Relaxed structures: Hf2ZrNbN4

In Hf2ZrNbN4, every Nb atom was replaced by V, Ta or W. Each began in the structure of Hf2ZrNbN4, and the atoms and the lattice relaxed within its symmetry.

Hf2ZrWN4 (Cmmm), unstable to distortion according to a learned potential, relaxed in r2SCAN:
{"group": "Cmmm", "cell": {"a": 6.296, "b": 8.982, "c": 3.193}, "sites": [["Hf", "4e", 0.25, 0.25, 0], ["N", "4g", 0.2469, 0, 0], ["N", "4j", 0, 0.2507, 0.5], ["W", "2d", 0, 0, 0.5], ["Zr", "2c", 0, 0.5, 0.5]]}

Hf2ZrVN4 (Cmmm), held on the lattice of Hf2ZrNbN4, spin-polarized, relaxed in PBEsol:
{"group": "Cmmm", "cell": {"a": 6.337, "b": 8.973, "c": 3.169}, "sites": [["Hf", "4e", 0.25, 0.25, 0], ["N", "4g", 0.2402, 0, 0], ["N", "4j", 0, 0.246, 0.5], ["V", "2d", 0, 0, 0.5], ["Zr", "2c", 0, 0.5, 0.5]]}
